Relaxed structures: TiPt3

The amount of Au in TiPt3 was varied, by putting it in place of one Pt atom (site 1 of 2) in cells of 48 and 16 atoms. In each cell the atoms and the lattice relaxed.

TiPt3 (P63/mmc), relaxed in HSE06:
{"group": "P6_3/mmc", "cell": {"a": 5.538, "c": 8.997}, "sites": [["Pt", "6g", 0, 0.5, 0], ["Pt", "6h", 0.1668, 0.3337, 0.75], ["Ti", "2a", 0, 0, 0], ["Ti", "2c", "1/3", "2/3", 0.25]]}

Au substituting for Pt (site 1 of 2) in TiPt3 (P63/mmc), 2.78% Au, relaxed in r2SCAN:
{"group": "C2/m", "cell": {"a": 9.61, "b": 16.669, "c": 9.062, "beta": 90.12}, "sites": [["Au", "2a", 0, 0, 0], ["Pt", "2c", 0, 0, 0.5], ["Pt", "4e", 0.25, 0.25, 0], ["Pt", "4f", 0.25, 0.25, 0.5], ["Pt", "4g", 0, 0.333, 0], ["Pt", "4h", 0, 0.3333, 0.5], ["Pt", "4i", 0.1686, 0.5, 0.7504], ["Pt", "8j", 0.0822, 0.0841, 0.2514], ["Pt", "8j", 0.0826, 0.4167, 0.2497], ["Pt", "8j", 0.0834, 0.2502, 0.2497], ["Pt", "8j", 0.167, 0.1664, 0.7501], ["Pt", "8j", 0.2489, 0.4163, 0.0001], ["Pt", "8j", 0.2494, 0.4168, 0.5], ["Ti", "2b", 0, 0.5, 0], ["Ti", "2d", 0, 0.5, 0.5], ["Ti", "4g", 0, 0.1698, 0], ["Ti", "4h", 0, 0.1668, 0.5], ["Ti", "4i", 0.1701, 0, 0.7451], ["Ti", "8j", 0.1673, 0.3333, 0.7498]]}

Au substituting for Pt (site 1 of 2) in TiPt3 (P63/mmc), 2.78% Au, relaxed in PBEsol:
{"group": "C2/m", "cell": {"a": 9.557, "b": 16.577, "c": 9.01, "beta": 90.1}, "sites": [["Au", "2a", 0, 0, 0], ["Pt", "2c", 0, 0, 0.5], ["Pt", "4e", 0.25, 0.25, 0], ["Pt", "4f", 0.25, 0.25, 0.5], ["Pt", "4g", 0, 0.3331, 0], ["Pt", "4h", 0, 0.3333, 0.5], ["Pt", "4i", 0.1685, 0.5, 0.7504], ["Pt", "8j", 0.0823, 0.084, 0.2513], ["Pt", "8j", 0.0827, 0.4166, 0.2498], ["Pt", "8j", 0.0834, 0.2502, 0.2498], ["Pt", "8j", 0.1671, 0.1664, 0.7501], ["Pt", "8j", 0.249, 0.4163, 0.0001], ["Pt", "8j", 0.2494, 0.4168, 0.5001], ["Ti", "2b", 0, 0.5, 0], ["Ti", "2d", 0, 0.5, 0.5], ["Ti", "4g", 0, 0.1696, 0], ["Ti", "4h", 0, 0.1668, 0.5], ["Ti", "4i", 0.1697, 0, 0.7456], ["Ti", "8j", 0.1672, 0.3333, 0.7498]]}

Au substituting for Pt (site 1 of 2) in TiPt3 (P63/mmc), 2.78% Au, relaxed in HSE06:
{"group": "C2/m", "cell": {"a": 9.583, "b": 16.625, "c": 9.028, "beta": 90.16}, "sites": [["Au", "2a", 0, 0, 0], ["Pt", "2c", 0, 0, 0.5], ["Pt", "4e", 0.25, 0.25, 0], ["Pt", "4f", 0.25, 0.25, 0.5], ["Pt", "4g", 0, 0.333, 0], ["Pt", "4h", 0, 0.3333, 0.5], ["Pt", "4i", 0.1686, 0.5, 0.7503], ["Pt", "8j", 0.0822, 0.0841, 0.2512], ["Pt", "8j", 0.0826, 0.4167, 0.2497], ["Pt", "8j", 0.0833, 0.2502, 0.2497], ["Pt", "8j", 0.167, 0.1665, 0.7501], ["Pt", "8j", 0.2488, 0.4163, 0.0002], ["Pt", "8j", 0.2494, 0.4169, 0.5], ["Ti", "2b", 0, 0.5, 0], ["Ti", "2d", 0, 0.5, 0.5], ["Ti", "4g", 0, 0.1701, 0], ["Ti", "4h", 0, 0.1669, 0.5], ["Ti", "4i", 0.1706, 0, 0.7444], ["Ti", "8j", 0.1674, 0.3332, 0.7498]]}

Au substituting for Pt (site 1 of 2) in TiPt3 (P63/mmc), 8.33% Au, relaxed in r2SCAN:
16
Lattice="5.5666 0 0 -2.7833 4.7981 -0.0162 0 -0.0307 9.1125" pbc="T T T"
Ti 0 0 0
Au 2.783 0 0
Pt -1.392 2.399 -0.008
Pt 1.392 2.399 -0.008
Pt 1.382 0.768 2.283
Pt 4.185 0.768 2.283
Ti 0 3.142 2.315
Pt 2.783 3.169 2.262
Pt -1.392 2.384 4.548
Pt 1.392 2.384 4.548
Ti 0 -0.015 4.556
Pt 2.783 -0.015 4.556
Pt 0 1.599 6.834
Ti 2.783 1.626 6.781
Pt -1.402 3.999 6.813
Pt 1.402 3.999 6.813

Au substituting for Pt (site 1 of 2) in TiPt3 (P63/mmc), 8.33% Au, relaxed in PBEsol:
16
Lattice="5.5357 0 0 -2.7679 4.7725 -0.0138 0 -0.0261 9.056" pbc="T T T"
Ti 0 0 0
Au 2.768 0 0
Pt -1.384 2.386 -0.007
Pt 1.384 2.386 -0.007
Pt 1.376 0.769 2.27
Pt 4.16 0.769 2.27
Ti 0 3.133 2.298
Pt 2.768 3.154 2.25
Ti 0 -0.013 4.528
Pt 2.768 -0.013 4.528
Pt -1.384 2.373 4.521
Pt 1.384 2.373 4.521
Ti 2.768 1.613 6.744
Pt 0 1.592 6.792
Pt -1.392 3.978 6.772
Pt 1.392 3.978 6.772

Au substituting for Pt (site 1 of 2) in TiPt3 (P63/mmc), 8.33% Au, relaxed in HSE06:
16
Lattice="5.5513 0 0 -2.7756 4.7829 -0.0215 0 -0.0406 9.0866" pbc="T T T"
Ti 0 0 0
Au 2.776 0 0
Pt -1.388 2.391 -0.011
Pt 1.388 2.391 -0.011
Pt 1.377 0.761 2.274
Pt 4.174 0.761 2.274
Ti 0 3.122 2.311
Pt 2.776 3.156 2.254
Ti 0 -0.02 4.543
Pt 2.776 -0.02 4.543
Pt -1.388 2.371 4.533
Pt 1.388 2.371 4.533
Pt 0 1.586 6.811
Ti 2.776 1.62 6.754
Pt -1.398 3.981 6.791
Pt 1.398 3.981 6.791
